Relaxed structures from a DFT study of N on P's site in GaP (F-43m)

They can include metastable forms and reference structures, such as a clean host or a free molecule. Learned potentials proposed many of the starting structures, and made any amorphous part.

A periodic cell (Ga27NP26), relaxed in r2SCAN:
54
Lattice="-8.178 0 8.178 0 8.178 8.178 -8.178 8.178 0" pbc="T T T"
Ga -5.45 2.728 2.724
Ga -8.18 5.453 2.728
Ga -10.902 8.178 2.73
P -6.82 6.855 4.047
P -9.497 9.537 4.047
P -4.087 4.089 4.088
Ga -13.625 8.178 5.45
Ga -8.178 2.732 5.452
Ga -2.724 2.729 5.45
Ga -10.901 5.454 5.451
Ga -5.449 5.455 5.452
Ga -8.179 8.178 5.45
P -9.539 6.814 6.813
P -4.087 6.815 6.816
P -6.814 9.541 6.816
P -9.537 12.267 6.813
P -6.815 4.05 6.854
P -12.304 9.534 6.855
Ga -10.902 2.732 8.175
Ga -13.625 5.452 8.174
Ga -8.178 5.454 8.175
Ga -2.724 5.455 8.175
Ga -10.901 8.178 8.175
Ga -5.451 8.183 8.177
Ga -8.175 10.907 8.178
Ga -16.192 8.342 8.338
Ga -13.785 10.746 8.337
P -9.499 4.049 9.537
P -6.811 6.818 9.539
P -12.306 6.855 9.532
N -14.988 9.542 9.539
P -9.535 9.54 9.541
P -4.087 9.541 9.541
P -12.302 12.229 9.545
P -6.812 12.266 9.542
P -9.498 15.035 9.549
Ga -13.787 8.342 10.742
Ga -16.192 10.746 10.742
Ga -10.901 5.455 10.904
Ga -8.173 8.182 10.902
Ga -10.901 10.91 10.903
Ga -13.627 13.632 10.905
P -12.302 9.549 12.227
P -14.987 12.229 12.229
P -9.538 6.817 12.265
P -6.811 9.542 12.265
P -9.539 12.266 12.268
P -12.263 14.99 12.268
Ga -8.178 5.457 13.628
Ga -10.902 8.178 13.63
Ga -13.627 10.909 13.629
P -9.499 9.548 15.032
P -12.263 12.267 14.99
P -14.981 15.033 15.034

A periodic cell (Ga27NP26, charge +2), relaxed in r2SCAN:
54
Lattice="-8.178 0 8.178 0 8.178 8.178 -8.178 8.178 0" pbc="T T T"
Ga -10.909 8.178 2.769
Ga -2.885 5.617 2.978
Ga -5.254 7.984 3.021
Ga -8.146 10.88 3.045
P -4.059 3.996 4.08
P -6.881 6.806 4.101
P -9.563 9.47 4.232
Ga -5.392 5.47 5.395
Ga -2.733 8.129 5.407
Ga -5.461 0.015 5.466
Ga -10.902 5.453 5.458
Ga -8.175 8.137 5.585
Ga -10.929 10.886 5.589
Ga -5.409 10.901 5.583
Ga -8.161 13.657 5.582
P -6.816 4.114 6.624
P -4.082 6.81 6.791
P -9.559 6.75 6.898
P -12.38 9.541 6.932
P -6.798 9.523 6.879
P -9.548 12.275 6.881
Ga -8.077 5.391 8.128
Ga -8.197 0.306 8.201
Ga -5.762 2.74 8.2
Ga -2.751 5.475 8.205
Ga -10.905 8.199 8.202
Ga -5.43 8.152 8.202
Ga -8.181 10.894 8.206
Ga -5.481 13.623 8.194
N -7.499 2.044 9.079
P -8.795 3.329 9.172
P -6.798 6.771 9.546
P -4.05 9.525 9.541
P -12.384 12.241 9.515
P -6.822 12.269 9.548
P -9.521 15.111 9.521
P -12.272 6.806 9.559
P -9.549 9.537 9.556
Ga -10.938 10.941 10.835
Ga -5.459 10.875 10.85
Ga -8.217 13.661 10.832
Ga -8.147 8.178 10.856
Ga -13.616 13.635 10.948
P -6.801 9.525 12.226
P -9.591 12.314 12.187
P -9.455 6.789 12.269
P -12.257 9.607 12.288
P -12.269 15 12.308
P -14.915 12.288 12.408
Ga -8.208 10.929 13.472
P -9.567 9.544 14.805
P -12.2 12.282 15.076
P -14.992 15.109 15.106
Ga -10.846 10.803 16.303

A periodic cell (Ga27NP26, charge -2), relaxed in r2SCAN:
54
Lattice="-8.178 0 8.178 0 8.178 8.178 -8.178 8.178 0" pbc="T T T"
Ga -5.447 2.736 2.729
Ga -8.186 5.477 2.731
Ga -10.883 8.187 2.739
P -9.505 9.577 4.048
P -4.082 4.096 4.093
P -6.8 6.86 4.052
Ga -10.903 5.453 5.45
Ga -5.467 5.458 5.449
Ga -8.194 8.188 5.426
Ga -8.169 2.745 5.483
Ga -13.614 8.188 5.474
Ga -10.898 10.881 5.453
P -9.535 6.811 6.817
P -4.082 6.818 6.816
P -6.813 9.546 6.805
P -12.301 9.577 6.849
P -9.54 12.277 6.812
P -6.772 4.044 6.867
Ga -10.872 2.746 8.183
Ga -8.175 5.421 8.175
Ga -13.623 5.478 8.165
Ga -10.926 8.188 8.159
Ga -5.45 8.184 8.175
Ga -8.18 10.914 8.171
Ga -10.892 13.637 8.203
Ga -16.161 8.339 8.378
Ga -13.793 10.668 8.364
P -6.814 6.812 9.54
N -14.987 9.505 9.543
P -9.545 9.546 9.538
P -4.081 9.547 9.54
P -12.316 12.224 9.498
P -6.813 12.277 9.539
P -9.503 15.042 9.529
P -9.486 4.046 9.579
P -12.299 6.857 9.551
Ga -13.811 8.34 10.711
Ga -16.175 10.669 10.729
Ga -10.905 5.458 10.885
Ga -8.178 8.184 10.904
Ga -10.933 10.925 10.894
Ga -13.629 13.598 10.898
P -12.304 9.53 12.227
P -15.032 12.225 12.21
P -9.538 6.817 12.27
P -6.812 9.546 12.273
P -9.538 12.262 12.266
P -12.271 14.988 12.262
Ga -10.9 8.2 13.63
Ga -13.637 10.926 13.594
Ga -16.328 13.637 13.637
P -9.497 9.53 15.035
P -12.266 12.262 14.992
P -15.005 15.043 15.03

A periodic cell (Ga27NP26, charge -1, atomic moments summing to 0.5 μB), relaxed in r2SCAN:
54
Lattice="-8.178 0 8.178 0 8.178 8.178 -8.178 8.178 0" pbc="T T T"
Ga -5.449 2.731 2.725
Ga -8.184 5.46 2.724
Ga -10.896 8.177 2.728
P -6.812 6.852 4.044
P -9.509 9.551 4.047
P -4.086 4.092 4.088
Ga -5.462 5.454 5.447
Ga -8.19 8.177 5.432
Ga -10.904 10.89 5.447
Ga -8.177 2.733 5.459
Ga -13.623 8.177 5.458
P -9.54 6.81 6.812
P -4.086 6.814 6.809
P -6.818 9.538 6.807
P -12.303 9.551 6.844
P -9.544 12.268 6.809
P -6.798 4.042 6.854
Ga -10.893 2.733 8.175
Ga -8.18 5.434 8.169
Ga -13.627 5.461 8.167
Ga -10.919 8.178 8.163
Ga -5.453 8.178 8.171
Ga -8.181 10.908 8.171
Ga -10.903 13.63 8.184
Ga -13.791 10.699 8.341
Ga -16.179 8.338 8.354
P -6.818 6.813 9.535
P -12.306 6.852 9.539
N -14.992 9.517 9.537
P -9.543 9.537 9.533
P -4.09 9.539 9.538
P -12.313 12.221 9.517
P -6.814 12.267 9.537
P -9.503 15.032 9.533
P -9.497 4.043 9.552
Ga -13.804 8.341 10.722
Ga -16.192 10.699 10.736
Ga -10.905 5.453 10.89
Ga -8.181 8.179 10.901
Ga -10.918 10.913 10.893
Ga -13.631 13.613 10.896
P -12.308 9.539 12.222
P -15.012 12.223 12.214
P -9.543 6.812 12.266
P -6.813 9.538 12.263
P -9.542 12.262 12.262
P -12.27 14.985 12.26
Ga -10.905 8.19 13.624
Ga -13.637 10.915 13.61
Ga -16.346 13.629 13.627
Ga -10.905 13.63 13.626
P -9.501 9.536 15.03
P -12.268 12.262 14.987
P -14.998 15.032 15.027

A periodic cell (Ga27NP26, charge +1, atomic moments summing to 0.5 μB), relaxed in r2SCAN:
54
Lattice="-8.178 0 8.178 0 8.178 8.178 -8.178 8.178 0" pbc="T T T"
Ga -5.466 5.458 0.016
Ga -8.191 5.489 2.704
Ga -5.5 8.221 2.749
Ga -10.901 8.171 2.777
Ga -2.927 5.655 2.929
Ga -8.065 10.794 3.011
P -4.061 4.017 4.079
P -6.829 6.815 4.098
P -9.543 9.461 4.228
Ga -5.402 5.476 5.4
Ga -2.748 8.134 5.402
Ga -5.457 0.019 5.472
Ga -10.893 5.441 5.471
Ga -8.152 8.107 5.564
Ga -10.919 10.895 5.565
Ga -5.381 10.879 5.558
Ga -8.162 13.654 5.564
P -6.796 4.1 6.659
P -4.079 6.805 6.801
P -9.548 6.752 6.897
P -6.793 9.519 6.871
P -12.366 9.553 6.922
P -9.543 12.273 6.88
Ga -8.08 5.387 8.134
Ga -8.174 0.297 8.244
Ga -5.747 2.718 8.242
Ga -2.744 5.474 8.213
Ga -10.908 8.192 8.197
Ga -5.429 8.15 8.205
Ga -8.17 10.893 8.209
N -7.521 2.067 9.103
P -8.829 3.36 9.197
P -12.299 6.846 9.541
P -12.36 12.23 9.535
P -9.508 15.093 9.543
P -6.798 6.77 9.554
P -9.547 9.538 9.558
P -4.049 9.521 9.55
P -6.817 12.275 9.554
Ga -8.157 8.173 10.871
Ga -10.942 10.914 10.883
Ga -5.456 10.88 10.863
Ga -13.611 13.625 10.952
P -6.806 9.527 12.237
P -9.577 12.3 12.208
P -9.477 6.785 12.266
P -12.274 9.552 12.273
P -12.265 14.991 12.318
P -14.912 12.268 12.399
Ga -8.204 10.922 13.517
P -9.563 9.517 14.832
P -12.207 12.273 15.073
P -14.996 15.105 15.098
Ga -10.848 10.803 16.303

A periodic cell (Ga64NP63), relaxed in r2SCAN:
128
Lattice="-10.904 0 10.904 0 10.904 10.904 -10.904 10.904 0" pbc="T T T"
Ga -10.907 8.185 2.729
Ga -13.623 10.903 2.729
P -9.544 9.595 4.035
P -12.213 12.267 4.035
P -4.084 4.086 4.087
P -6.818 6.821 4.086
Ga -2.7 2.724 5.426
Ga -8.181 8.206 5.425
Ga -10.907 10.903 5.445
Ga -10.904 5.456 5.455
Ga -5.453 5.453 5.452
Ga -13.63 8.179 5.452
Ga -2.726 8.179 5.452
Ga -16.353 10.905 5.455
P -6.818 4.086 6.82
P -9.534 6.815 6.814
P -4.089 6.815 6.815
P -12.266 9.542 6.814
P -6.818 9.544 6.811
P -14.993 12.274 6.816
P -9.541 12.267 6.81
P -12.264 14.99 6.811
Ga -10.906 2.73 8.186
Ga -8.18 5.427 8.204
Ga -13.63 5.453 8.178
Ga -2.726 5.453 8.179
Ga -16.356 8.178 8.178
Ga -10.903 8.175 8.175
Ga -5.452 8.179 8.178
Ga -19.079 10.902 8.185
Ga -13.633 10.906 8.175
Ga -8.181 10.907 8.178
Ga -16.383 13.628 8.205
Ga -10.902 13.628 8.177
P -12.266 6.813 9.542
P -6.818 6.811 9.544
P -14.994 9.542 9.542
P -9.542 9.539 9.54
P -4.085 9.544 9.544
P -12.268 12.266 9.54
P -6.813 12.268 9.54
P -14.998 14.99 9.544
P -9.54 14.994 9.54
P -12.264 17.724 9.545
P -9.539 4.036 9.595
P -17.773 12.266 9.595
Ga -13.622 2.73 10.902
Ga -10.907 5.444 10.902
Ga -5.478 5.427 10.906
Ga -16.353 5.456 10.905
Ga -19.079 8.185 10.902
Ga -13.633 8.175 10.905
Ga -8.181 8.178 10.907
Ga -2.699 8.206 10.907
Ga -16.363 10.903 10.901
Ga -10.905 10.904 10.904
Ga -5.452 10.907 10.907
Ga -13.631 13.628 10.906
Ga -8.178 13.631 10.904
Ga -10.902 16.357 10.906
Ga -21.64 11.073 11.073
Ga -19.25 13.462 11.072
P -12.214 4.036 12.269
P -14.994 6.816 12.274
P -9.541 6.81 12.267
P -12.268 9.539 12.266
P -6.813 9.539 12.269
P -17.774 9.596 12.264
N -20.445 12.266 12.267
P -14.998 12.267 12.268
P -9.541 12.267 12.267
P -4.084 12.267 12.267
P -17.772 14.94 12.266
P -12.269 14.995 12.269
P -6.813 14.995 12.266
P -14.991 17.719 12.261
P -9.541 17.723 12.268
P -12.212 20.5 12.27
Ga -19.251 11.073 13.462
Ga -21.64 13.463 13.462
Ga -13.604 5.427 13.628
Ga -16.383 8.207 13.627
Ga -10.902 8.178 13.628
Ga -13.63 10.907 13.628
Ga -8.178 10.904 13.631
Ga -16.364 13.634 13.632
Ga -10.905 13.631 13.63
Ga -5.451 13.629 13.628
Ga -19.08 16.348 13.633
Ga -13.633 16.36 13.63
Ga -8.18 16.357 13.628
Ga -16.352 19.079 13.629
P -17.772 12.268 14.939
P -20.447 14.94 14.94
P -12.265 6.811 14.991
P -14.998 9.544 14.99
P -9.54 9.539 14.995
P -12.269 12.268 14.995
P -6.813 12.266 14.995
P -14.995 14.992 14.993
P -9.542 14.994 14.995
P -17.72 17.717 14.992
P -12.266 17.72 14.993
P -14.991 20.445 14.993
Ga -10.903 5.428 16.33
Ga -16.382 10.907 16.33
Ga -19.08 13.634 16.348
Ga -10.902 10.907 16.356
Ga -13.633 13.63 16.36
Ga -8.18 13.629 16.357
Ga -16.356 16.357 16.357
Ga -19.083 19.079 16.36
P -12.264 9.544 17.724
P -14.993 12.261 17.719
P -9.541 12.267 17.724
P -17.72 14.992 17.718
P -12.266 14.992 17.721
P -20.452 17.72 17.721
P -14.993 17.719 17.72
P -17.719 20.445 17.721
Ga -10.901 8.206 19.109
Ga -13.604 10.907 19.108
Ga -16.353 13.63 19.079
Ga -19.083 16.36 19.078
P -14.991 14.992 20.446
P -17.719 17.72 20.446
P -12.213 12.268 20.499
P -20.442 20.499 20.5

A periodic cell (Ga64NP63, charge -2), relaxed in r2SCAN:
128
Lattice="-10.904 0 10.904 0 10.904 10.904 -10.904 10.904 0" pbc="T T T"
Ga -5.441 2.724 2.725
Ga -8.182 5.46 2.723
Ga -10.91 8.205 2.729
Ga -13.603 10.902 2.733
P -9.523 9.597 4.031
P -12.222 12.287 4.04
P -4.076 4.084 4.088
P -6.817 6.82 4.087
Ga -13.63 8.181 5.45
Ga -8.195 8.21 5.414
Ga -10.913 10.904 5.42
Ga -13.597 13.6 5.424
Ga -8.179 2.724 5.462
Ga -5.453 5.447 5.45
Ga -10.905 5.459 5.459
Ga -16.347 10.907 5.461
P -6.817 4.085 6.826
P -9.536 6.823 6.816
P -4.09 6.817 6.814
P -12.267 9.545 6.812
P -6.82 9.544 6.809
P -14.996 12.282 6.812
P -9.543 12.268 6.798
P -12.266 14.99 6.803
Ga -10.902 2.732 8.213
Ga -8.197 5.421 8.206
Ga -13.628 5.451 8.18
Ga -16.358 8.181 8.178
Ga -10.911 8.174 8.174
Ga -5.455 8.179 8.181
Ga -19.076 10.903 8.207
Ga -13.641 10.908 8.166
Ga -8.185 10.909 8.17
Ga -16.386 13.601 8.207
Ga -10.904 13.629 8.166
Ga -13.63 16.352 8.178
P -12.261 6.807 9.547
P -6.819 6.807 9.546
P -14.994 9.545 9.54
P -9.543 9.539 9.54
P -4.081 9.542 9.546
P -12.271 12.267 9.537
P -6.815 12.266 9.54
P -15.006 14.99 9.541
P -9.542 14.996 9.536
P -12.266 17.726 9.542
P -9.51 4.034 9.594
P -17.767 12.288 9.586
Ga -13.596 2.733 10.904
Ga -10.905 5.412 10.902
Ga -16.35 5.46 10.904
Ga -19.08 8.205 10.897
Ga -13.633 8.173 10.898
Ga -8.183 8.17 10.909
Ga -16.386 10.903 10.893
Ga -10.908 10.905 10.9
Ga -5.445 10.907 10.909
Ga -13.642 13.629 10.903
Ga -8.176 13.634 10.9
Ga -16.383 16.325 10.925
Ga -10.903 16.365 10.905
Ga -13.591 19.111 10.923
Ga -21.619 11.073 11.102
Ga -19.254 13.413 11.088
P -17.771 14.94 12.236
P -12.214 20.498 12.249
P -12.217 4.036 12.296
P -14.992 6.823 12.274
P -9.542 6.798 12.266
P -12.267 9.54 12.265
P -6.816 9.54 12.268
P -17.775 9.595 12.282
N -20.444 12.243 12.268
P -15.009 12.268 12.265
P -9.542 12.27 12.266
P -4.074 12.267 12.266
P -12.271 14.996 12.265
P -6.812 14.994 12.268
P -14.998 17.728 12.257
P -9.542 17.732 12.266
Ga -19.268 11.075 13.436
Ga -21.631 13.414 13.451
Ga -13.602 5.422 13.61
Ga -16.395 8.21 13.612
Ga -10.899 8.17 13.625
Ga -13.639 10.909 13.623
Ga -8.176 10.904 13.632
Ga -16.391 13.639 13.627
Ga -10.908 13.635 13.631
Ga -19.083 16.317 13.628
Ga -13.64 16.366 13.627
Ga -16.354 19.076 13.634
P -17.775 12.245 14.937
P -20.477 14.939 14.938
P -12.262 6.806 14.988
P -14.999 9.543 14.987
P -9.539 9.54 14.993
P -12.268 12.266 14.993
P -6.813 12.267 14.995
P -14.998 14.99 14.986
P -9.541 14.994 14.996
P -17.727 17.711 14.985
P -12.265 17.721 14.99
P -14.994 20.448 14.992
Ga -16.388 10.917 16.324
Ga -19.086 13.638 16.32
Ga -21.787 16.325 16.329
Ga -13.626 8.179 16.352
Ga -10.899 10.908 16.363
Ga -13.632 13.636 16.357
Ga -16.361 16.354 16.351
Ga -19.075 19.077 16.359
P -12.262 9.543 17.726
P -14.994 12.267 17.718
P -9.541 12.267 17.733
P -17.726 14.99 17.712
P -12.261 14.989 17.724
P -20.453 17.729 17.714
P -14.994 17.717 17.718
P -17.72 20.448 17.72
Ga -13.599 10.917 19.112
Ga -16.356 13.636 19.079
Ga -19.084 16.366 19.071
Ga -21.79 19.112 19.12
P -14.989 14.989 20.45
P -17.722 17.721 20.446
P -12.213 12.243 20.499
P -20.466 20.5 20.501

A periodic cell (Ga27NP26), relaxed in HSE06:
54
Lattice="-8.178 0 8.178 0 8.178 8.178 -8.178 8.178 0" pbc="T T T"
Ga -8.18 5.459 2.729
Ga -10.894 8.176 2.73
P -6.812 6.857 4.045
P -9.497 9.545 4.047
P -4.088 4.09 4.086
Ga -8.181 8.176 5.443
Ga -8.179 2.733 5.459
Ga -2.724 2.732 5.45
Ga -10.901 5.454 5.451
Ga -5.448 5.457 5.452
Ga -13.622 8.176 5.459
P -9.538 6.815 6.815
P -4.088 6.82 6.816
P -6.812 9.541 6.809
P -9.536 12.268 6.816
P -6.805 4.049 6.855
P -12.305 9.545 6.857
Ga -10.895 2.733 8.174
Ga -8.18 5.444 8.173
Ga -13.623 5.458 8.173
Ga -2.725 5.457 8.175
Ga -10.908 8.176 8.172
Ga -5.454 8.184 8.181
Ga -8.172 10.902 8.18
Ga -16.189 8.343 8.341
Ga -13.79 10.742 8.34
P -9.498 4.048 9.546
P -6.812 6.809 9.541
P -12.307 6.858 9.54
N -14.99 9.541 9.54
P -9.542 9.541 9.54
P -4.081 9.541 9.541
P -12.304 12.226 9.535
P -6.812 12.271 9.541
P -9.495 15.036 9.54
Ga -13.792 8.343 10.739
Ga -16.191 10.742 10.74
Ga -10.901 5.457 10.904
Ga -8.17 8.184 10.899
Ga -10.908 10.911 10.906
Ga -5.453 10.902 10.9
Ga -13.623 13.622 10.907
P -12.306 9.541 12.223
P -14.996 12.226 12.226
P -9.537 6.82 12.265
P -6.812 9.541 12.272
P -9.538 12.267 12.267
P -12.264 14.992 12.267
Ga -8.177 5.457 13.627
Ga -10.902 8.182 13.629
Ga -13.624 10.911 13.622
P -9.496 9.539 15.035
P -12.263 12.267 14.992
P -14.99 15.035 15.036

A periodic cell (Ga27NP26, charge -1, net moment 1 μB), relaxed in HSE06:
54
Lattice="-8.178 0 8.178 0 8.178 8.178 -8.178 8.178 0" pbc="T T T"
Ga -8.187 5.467 2.726
Ga -10.889 8.176 2.731
P -6.806 6.856 4.042
P -9.507 9.56 4.046
P -4.087 4.091 4.087
Ga -5.464 5.454 5.446
Ga -8.192 8.177 5.427
Ga -10.904 10.888 5.448
Ga -8.178 2.735 5.469
Ga -13.62 8.176 5.465
P -9.538 6.808 6.813
P -4.087 6.815 6.808
P -6.818 9.539 6.802
P -12.304 9.56 6.846
P -9.543 12.27 6.808
P -6.787 4.042 6.856
Ga -10.884 2.735 8.174
Ga -8.181 5.423 8.17
Ga -13.626 5.467 8.164
Ga -10.922 8.176 8.159
Ga -5.455 8.18 8.173
Ga -8.18 10.906 8.171
Ga -10.902 13.632 8.185
Ga -13.792 10.695 8.345
Ga -16.176 8.34 8.357
P -6.816 6.805 9.536
P -12.309 6.856 9.544
N -14.992 9.516 9.537
P -9.549 9.54 9.534
P -4.083 9.54 9.537
P -12.312 12.221 9.508
P -6.816 12.273 9.536
P -9.501 15.036 9.526
P -9.497 4.042 9.564
Ga -13.809 8.342 10.718
Ga -16.189 10.695 10.733
Ga -10.907 5.454 10.888
Ga -8.178 8.18 10.897
Ga -10.926 10.914 10.896
Ga -5.452 10.906 10.9
Ga -13.63 13.602 10.899
P -12.311 9.529 12.218
P -15.022 12.221 12.216
P -9.543 6.815 12.264
P -6.814 9.539 12.27
P -9.541 12.26 12.262
P -12.273 14.986 12.258
Ga -10.905 8.191 13.624
Ga -13.634 10.914 13.602
Ga -16.345 13.632 13.627
Ga -10.906 13.628 13.624
P -9.498 9.527 15.032
P -12.268 12.26 14.988
P -15.005 15.035 15.029

A periodic cell (Ga27NP26, charge -2), relaxed in HSE06:
54
Lattice="-8.178 0 8.178 0 8.178 8.178 -8.178 8.178 0" pbc="T T T"
Ga -5.446 2.739 2.729
Ga -8.188 5.488 2.733
Ga -10.871 8.185 2.741
P -6.788 6.862 4.049
P -9.504 9.588 4.05
P -4.08 4.101 4.095
Ga -10.902 5.455 5.449
Ga -5.47 5.458 5.45
Ga -8.195 8.185 5.414
Ga -8.173 2.745 5.492
Ga -13.612 8.184 5.483
Ga -10.898 10.881 5.454
P -9.53 6.813 6.819
P -4.08 6.817 6.813
P -6.817 9.547 6.798
P -12.302 9.587 6.849
P -9.539 12.281 6.809
P -6.761 4.042 6.867
Ga -10.863 2.744 8.178
Ga -8.178 5.408 8.175
Ga -13.621 5.487 8.165
Ga -10.934 8.184 8.155
Ga -5.449 8.187 8.172
Ga -8.18 10.916 8.172
Ga -10.893 13.635 8.203
Ga -16.157 8.341 8.382
Ga -13.792 10.664 8.366
P -6.812 6.806 9.538
N -14.987 9.506 9.544
P -9.554 9.547 9.537
P -4.074 9.547 9.542
P -12.316 12.224 9.49
P -6.813 12.287 9.54
P -9.501 15.043 9.517
P -9.489 4.042 9.59
P -12.302 6.862 9.561
Ga -13.815 8.344 10.708
Ga -16.175 10.664 10.728
Ga -10.905 5.459 10.882
Ga -8.178 8.185 10.903
Ga -10.942 10.925 10.898
Ga -13.629 13.586 10.903
P -12.306 9.518 12.223
P -15.042 12.22 12.214
P -9.541 6.819 12.272
P -6.811 9.547 12.28
P -9.536 12.262 12.264
P -12.273 14.991 12.258
Ga -10.901 8.205 13.63
Ga -13.632 10.923 13.587
Ga -16.327 13.637 13.634
P -9.493 9.516 15.036
P -12.267 12.262 14.993
P -15.016 15.045 15.032

A periodic cell (Ga27NP26, charge +2), relaxed in HSE06:
54
Lattice="-8.178 0 8.178 0 8.178 8.178 -8.178 8.178 0" pbc="T T T"
Ga -10.904 8.165 2.764
Ga -2.9 5.63 2.99
Ga -5.25 7.978 3.018
Ga -8.148 10.877 3.049
P -4.053 3.983 4.084
P -6.884 6.806 4.101
P -9.574 9.47 4.229
Ga -5.388 5.469 5.394
Ga -2.736 8.122 5.402
Ga -10.901 5.46 5.457
Ga -13.632 8.189 5.473
Ga -8.178 8.142 5.58
Ga -10.925 10.882 5.602
Ga -5.413 10.904 5.583
Ga -8.15 13.655 5.595
P -6.805 4.11 6.624
P -4.086 6.814 6.8
P -9.559 6.754 6.901
P -6.797 9.522 6.88
P -12.392 9.554 6.938
P -9.549 12.281 6.888
Ga -8.073 5.386 8.122
Ga -8.196 0.307 8.208
Ga -5.763 2.74 8.209
Ga -2.752 5.478 8.211
Ga -10.905 8.214 8.193
Ga -5.431 8.154 8.213
Ga -8.18 10.896 8.205
Ga -5.495 13.623 8.184
N -7.493 2.037 9.081
P -8.786 3.318 9.161
P -12.272 6.806 9.54
P -6.803 6.766 9.548
P -4.042 9.527 9.547
P -12.38 12.238 9.5
P -6.827 12.272 9.55
P -9.515 15.111 9.507
P -9.553 9.546 9.556
Ga -10.942 10.946 10.835
Ga -5.462 10.874 10.848
Ga -8.223 13.663 10.83
Ga -8.151 8.181 10.853
Ga -13.612 13.626 10.939
P -6.797 9.52 12.232
P -9.59 12.314 12.191
P -9.442 6.782 12.273
P -12.26 9.609 12.287
P -12.275 14.998 12.301
P -14.918 12.293 12.405
Ga -8.206 10.927 13.476
P -9.564 9.533 14.805
P -12.198 12.29 15.074
P -15 15.124 15.111
Ga -10.844 10.799 16.295

A periodic cell (Ga27NP26, charge +1, net moment 1 μB), relaxed in HSE06:
54
Lattice="-8.178 0 8.178 0 8.178 8.178 -8.178 8.178 0" pbc="T T T"
Ga -8.192 5.495 2.71
Ga -5.497 8.222 2.734
Ga -10.894 8.163 2.768
Ga -2.931 5.66 2.934
Ga -8.068 10.796 3.008
P -4.051 4.011 4.08
P -6.816 6.822 4.092
P -9.549 9.464 4.223
Ga -5.399 5.469 5.399
Ga -2.746 8.128 5.403
Ga -10.892 5.447 5.467
Ga -13.632 8.189 5.482
Ga -8.153 8.107 5.556
Ga -10.915 10.891 5.576
Ga -5.382 10.877 5.552
Ga -8.157 13.655 5.569
P -6.787 4.094 6.665
P -4.081 6.803 6.812
P -9.549 6.756 6.899
P -6.795 9.52 6.868
P -12.375 9.561 6.93
P -9.537 12.276 6.883
Ga -8.076 5.387 8.13
Ga -10.912 8.197 8.195
Ga -5.431 8.153 8.211
Ga -8.17 10.892 8.213
Ga -10.916 13.648 8.218
Ga -5.473 13.635 8.187
Ga -8.17 0.304 8.256
Ga -5.754 2.714 8.255
N -7.528 2.074 9.11
P -8.832 3.363 9.19
P -12.299 6.839 9.537
P -12.36 12.226 9.519
P -9.497 15.09 9.53
P -6.799 6.768 9.558
P -9.558 9.545 9.558
P -4.048 9.525 9.557
P -6.824 12.285 9.553
Ga -8.161 8.178 10.864
Ga -10.951 10.917 10.883
Ga -5.46 10.888 10.86
Ga -13.609 13.616 10.945
P -6.797 9.521 12.239
P -9.576 12.295 12.21
P -9.47 6.782 12.264
P -12.274 9.542 12.27
P -12.269 14.994 12.309
P -14.916 12.271 12.398
Ga -8.201 10.916 13.522
P -9.561 9.508 14.84
P -12.207 12.276 15.068
P -15.008 15.114 15.109
Ga -10.851 10.8 16.3

A periodic cell (Ga27NP26), relaxed in DD-RSH-CAM:
54
Lattice="-8.178 0 8.178 0 8.178 8.178 -8.178 8.178 0" pbc="T T T"
Ga -8.18 5.459 2.729
Ga -10.893 8.176 2.73
P -6.809 6.86 4.042
P -9.494 9.55 4.044
P -4.088 4.091 4.086
Ga -8.181 8.176 5.442
Ga -8.178 2.732 5.46
Ga -2.724 2.731 5.451
Ga -10.901 5.454 5.451
Ga -5.449 5.456 5.452
Ga -13.622 8.176 5.46
P -9.538 6.815 6.815
P -4.087 6.82 6.815
P -6.812 9.541 6.809
P -9.536 12.269 6.816
P -6.801 4.046 6.858
P -12.307 9.549 6.859
Ga -10.894 2.732 8.175
Ga -8.179 5.443 8.173
Ga -13.623 5.459 8.173
Ga -2.725 5.456 8.177
Ga -10.909 8.176 8.172
Ga -5.454 8.183 8.181
Ga -8.172 10.902 8.18
Ga -16.183 8.348 8.347
Ga -13.796 10.735 8.346
P -6.812 6.809 9.54
P -12.31 6.861 9.543
N -14.99 9.541 9.54
P -9.542 9.541 9.54
P -4.081 9.541 9.541
P -12.307 12.223 9.531
P -6.812 12.272 9.541
P -9.493 15.039 9.537
P -9.494 4.045 9.55
Ga -13.798 8.348 10.733
Ga -16.185 10.735 10.734
Ga -10.9 5.456 10.902
Ga -8.171 8.183 10.899
Ga -10.909 10.911 10.905
Ga -5.453 10.901 10.9
Ga -13.624 13.621 10.907
P -12.309 9.538 12.22
P -15 12.224 12.223
P -9.538 6.82 12.265
P -6.812 9.541 12.272
P -9.538 12.267 12.267
P -12.264 14.993 12.267
Ga -8.176 5.457 13.627
Ga -10.902 8.184 13.629
Ga -13.625 10.911 13.621
P -9.493 9.537 15.038
P -12.263 12.267 14.992
P -14.993 15.038 15.038

A periodic cell (Ga27NP26, charge -1, net moment 1 μB), relaxed in DD-RSH-CAM:
54
Lattice="-8.178 0 8.178 0 8.178 8.178 -8.178 8.178 0" pbc="T T T"
Ga -8.187 5.468 2.726
Ga -10.888 8.176 2.731
P -6.803 6.859 4.04
P -9.503 9.564 4.043
P -4.087 4.093 4.088
Ga -5.465 5.454 5.446
Ga -8.191 8.176 5.426
Ga -10.904 10.887 5.448
Ga -8.177 2.734 5.471
Ga -13.62 8.176 5.466
P -9.537 6.808 6.813
P -4.086 6.814 6.807
P -6.818 9.539 6.802
P -12.307 9.564 6.849
P -9.544 12.272 6.808
P -6.783 4.039 6.86
Ga -10.882 2.734 8.174
Ga -8.181 5.421 8.171
Ga -13.626 5.468 8.164
Ga -10.923 8.176 8.16
Ga -5.454 8.179 8.172
Ga -8.18 10.906 8.17
Ga -10.902 13.632 8.187
Ga -16.17 8.346 8.363
Ga -13.799 10.689 8.351
P -6.816 6.806 9.536
P -12.311 6.859 9.547
N -14.992 9.516 9.537
P -9.549 9.54 9.534
P -4.084 9.54 9.537
P -12.316 12.218 9.504
P -6.816 12.274 9.536
P -9.499 15.039 9.522
P -9.493 4.04 9.568
Ga -13.814 8.347 10.712
Ga -16.183 10.69 10.726
Ga -10.907 5.454 10.886
Ga -8.179 8.179 10.898
Ga -10.928 10.913 10.896
Ga -5.452 10.906 10.9
Ga -13.631 13.6 10.899
P -12.314 9.525 12.216
P -15.026 12.218 12.212
P -9.544 6.814 12.265
P -6.814 9.54 12.269
P -9.541 12.26 12.262
P -12.273 14.986 12.258
Ga -10.905 8.193 13.624
Ga -13.634 10.913 13.601
Ga -16.343 13.632 13.626
Ga -10.906 13.628 13.624
P -9.495 9.524 15.035
P -12.269 12.26 14.988
P -15.009 15.039 15.032
